Relaxed structures: Mn2Pd4InSn

One point defect at a time was put into Mn2Pd4InSn: Sn-on-Mn antisite; Sn-on-Pd antisite (next to 1 In, 4 Mn and 3 Sn); In vacancy. The perfect cell has 32 atoms. Its lattice was held, and the atoms relaxed.

Mn2Pd4InSn (R-3m), spin-polarized, relaxed in PBEsol:
{"group": "R-3m", "cell": {"a": 4.465, "c": 21.863}, "sites": [["In", "3a", 0, 0, 0], ["Mn", "6c", 0, 0, 0.2513], ["Pd", "6c", 0, 0, 0.1259], ["Pd", "6c", 0, 0, 0.3759], ["Sn", "3b", 0, 0, 0.5]]}

A neutral Sn-on-Mn antisite in Mn2Pd4InSn (R-3m), 32-atom cell, spin-polarized, relaxed in PBEsol:
{"group": "R3m", "cell": {"a": 8.931, "c": 21.863}, "sites": [["In", "3a", 0, 0, 0.0008], ["In", "9b", 0.1695, 0.339, 0.3348], ["Mn", "3a", 0, 0, 0.7488], ["Mn", "9b", 0.0006, 0.5003, 0.251], ["Mn", "9b", 0.0009, 0.5004, 0.7487], ["Pd", "3a", 0, 0, 0.1266], ["Pd", "3a", 0, 0, 0.3777], ["Pd", "3a", 0, 0, 0.6241], ["Pd", "3a", 0, 0, 0.8756], ["Pd", "9b", 0.0007, 0.5003, 0.8736], ["Pd", "9b", 0.0029, 0.5015, 0.6238], ["Pd", "9b", 0.0034, 0.5017, 0.126], ["Pd", "9b", 0.1674, 0.3348, 0.7085], ["Sn", "3a", 0, 0, 0.2527], ["Sn", "3a", 0, 0, 0.501], ["Sn", "9b", 0.0076, 0.5038, 0.498]]}

A neutral Sn-on-Pd antisite (next to 1 In, 4 Mn and 3 Sn) in Mn2Pd4InSn (R-3m), 32-atom cell, spin-polarized, relaxed in PBEsol:
{"group": "R3m", "cell": {"a": 8.931, "c": 21.863}, "sites": [["In", "3a", 0, 0, 0.9853], ["In", "9b", 0.1707, 0.3414, 0.335], ["Mn", "3a", 0, 0, 0.2483], ["Mn", "3a", 0, 0, 0.7443], ["Mn", "9b", 0.0002, 0.5001, 0.2527], ["Mn", "9b", 0.1738, 0.3476, 0.083], ["Pd", "3a", 0, 0, 0.3717], ["Pd", "3a", 0, 0, 0.6206], ["Pd", "3a", 0, 0, 0.8655], ["Pd", "9b", 0.168, 0.3361, 0.4602], ["Pd", "9b", 0.1686, 0.3372, 0.2088], ["Pd", "9b", 0.172, 0.344, 0.961], ["Pd", "9b", 0.173, 0.3461, 0.7119], ["Sn", "3a", 0, 0, 0.1148], ["Sn", "3a", 0, 0, 0.4972], ["Sn", "9b", 0.0072, 0.5036, 0.5048]]}

A neutral In vacancy in Mn2Pd4InSn (R-3m), 32-atom cell, spin-polarized, relaxed in PBEsol:
{"group": "R-3m", "cell": {"a": 8.931, "c": 21.863}, "sites": [["In", "9e", 0, 0.5, 0], ["Mn", "6c", 0, 0, 0.2516], ["Mn", "18h", 0.0024, 0.5012, 0.7484], ["Pd", "6c", 0, 0, 0.1209], ["Pd", "6c", 0, 0, 0.3757], ["Pd", "18h", 0.0013, 0.5007, 0.8743], ["Pd", "18h", 0.0152, 0.5076, 0.6262], ["Sn", "3b", 0, 0, 0.5], ["Sn", "9d", 0, 0.5, 0.5]]}
